Computed properties of K2PF5 (I4mm)

K2PF5 was built from Cs2PCl5 (I4mm) by replacing Cs by K, then replacing Cl by F.

Method
Structure relaxed by r2SCAN in our DFT code. Also run on that structure: the hybrid HSE06 (VASP). Relaxed separately: PBEsol (our DFT code).

Computing times, on virtual CPUs of a shared AMD EPYC server
Method | k-points | One run
r2SCAN (our DFT code) | 5×5×5 | 28 s on 1 CPU
PBEsol (our DFT code) | 5×5×5 | 28 s on 1 CPU
r2SCAN+D3(BJ) (our DFT code) | 5×5×5 | 16 s on 1 CPU
mBEEF (VASP) | 5×5×5 | not given
DD-RSH-CAM (VASP) | 3×3×3 | not given
HSE06 (VASP) | 3×3×3 | not given
HSE06+BSE (VASP) | 4×4×4 | not given
One run is the wall time to compute the 8-atom cell from scratch, at fixed geometry with those k-points, plus any analysis of its bands, orbitals and charges, which differs between methods. One run of DD-RSH-CAM (VASP) leaves out the run for its permittivity. Semilocal runs correct the energies, forces and stresses of HSE06 (VASP) for a coarse k-mesh, and a single run's time leaves them out. The time of a method with +BSE in its name includes its semilocal bands and screening, but not the run whose gap it borrows.

The formation energy's elemental references include orthorhombic P. The HSE06 k-mesh is coarse, which can put its gap about 0.05 eV off.

Structure
The crystal is tetragonal (I4mm). Its primitive cell in extended XYZ format, in Å:
8
Lattice="-2.943 2.943 3.737 2.943 -2.943 3.737 2.943 2.943 -3.737" pbc="T T T"
P 0 0 5.475
F 0 0 7.12
F -1.288 1.288 5.683
F 1.288 1.288 5.683
F 1.288 -1.288 5.683
F 1.655 1.655 1.946
K 0 2.943 0.05
K 2.943 0 0.05

P has 5 F at 1.65 to 1.83 Å.

Properties
Property | r2SCAN | HSE06 | PBEsol
Band gap (eV) | 5.42 | 6.41 | 4.82
Formation energy (eV/atom) | −2.692 | n/a | −2.545
Volume per atom (Å³) | 16.18 | n/a | 16.46
Mean static permittivity | 7.5 | n/a | 8.0
Bulk modulus (GPa) | n/a | n/a | 20
Harmonic-mean electron mass (m_e) | 1.049 | 1.016 | 1.104

In r2SCAN the gap is indirect; the valence edge is mainly F p, P s and P p. The hybrid DD-RSH-CAM in the program VASP disagrees on the band gap, giving 9.56 eV. LDA in the program VASP disagrees on the volume per atom, giving 14.77 Å³. Excitons were added by the Bethe-Salpeter equation (HSE06+BSE, in VASP), on r2SCAN bands moved rigidly to the gap of HSE06. In tests, such excitons' binding energies lay 10 to 90% above those of published calculations. The ions are held still. In a polar crystal their screening weakens the real binding, at times severalfold if it is well under 1 eV. The equation's k-mesh and limited bands can put its refractive index 5% off, or 10% near the absorption edge. HSE06's gap is often 1 to 3 eV too narrow in a wide-gap crystal, and about 1 eV in a thin film, which puts the excitons too low by as much, and an index up to 15% too high. In HSE06+BSE, the lowest direct exciton's binding energy is 2.53 eV, the lowest bright exciton's energy is 4.01 eV and the mean refractive index at 589 nm is 1.61. The binding energy counts from the smallest direct gap, and that exciton is bright.

Stability
At 0 K, r2SCAN finds no imaginary vibration at the zone centre, though the machine-learned potential SevenNet-l3i5 finds it unstable, with imaginary vibration in a supercell of 64 atoms (down to 31i cm⁻¹).